Mg3Ag13 (P4mm)

The starting structure is that of Mg3Au13 (P4mm), with Au replaced by Ag.

Method
VASP relaxed the cell in PBEsol, with PBE PAW potentials (Mg, Ag), a 450 eV cutoff, Gaussian smearing of 0.1 eV. A copy was also relaxed with the machine-learned potential PET-OMAD-S.

Computing times, on virtual CPUs of a shared server
Method | k-points | Work | Runs | Total CPU time
PBEsol (VASP) | 8×8×2 | 5 cells of 16 atoms, relaxed | 21 | 3.1 h
PET-OMAD-S | n/a | 5 cells of 16 atoms, relaxed, some with phonons and elastic constants | 103 | 1.6 min
This crystal was computed as one of a series. A total includes any relaxation, mostly from another method's geometry, and further runs for band edges, spin states, other properties or references, whose cells and meshes can differ.

The density of states is a broadened average over interpolated bands, and can be 20% or more from the value at the Fermi level itself.

Structure
data_Mg3Ag13
_symmetry_space_group_name_H-M 'P4mm'
_symmetry_Int_Tables_number 99
_cell_length_a 4.069
_cell_length_b 4.069
_cell_length_c 16.276
_cell_angle_alpha 90
_cell_angle_beta 90
_cell_angle_gamma 90
loop_
_atom_site_label
_atom_site_fract_x
_atom_site_fract_y
_atom_site_fract_z
Mg1 0 0 0.8733
Mg2 0 0 0.1275
Mg3 0.5 0.5 0.6241
Ag1 0 0.5 0.0007
Ag2 0 0.5 0.4992
Ag3 0.5 0.5 0.1252
Ag4 0 0 0.6234
Ag5 0 0 0.3763
Ag6 0.5 0.5 0.8767
Ag7 0 0.5 0.2507
Ag8 0 0.5 0.7494
Ag9 0.5 0.5 0.3736

Properties
Property | Method and value
Formation energy (eV/atom) | PBEsol gives −0.134, PET-OMAD-S gives −0.128
Volume per atom (Å³) | PBEsol gives 16.84, PET-OMAD-S gives 16.84
Bulk modulus (GPa) | PET-OMAD-S gives 95
Density of states within 0.4 eV of E_F (states/eV per atom) | PBEsol gives 0.27

It has no band gap in PBEsol, and the states at the Fermi level are mainly Ag p and Ag d.

Stability
At 0 K, PET-OMAD-S finds no imaginary vibration in a supercell of 64 atoms.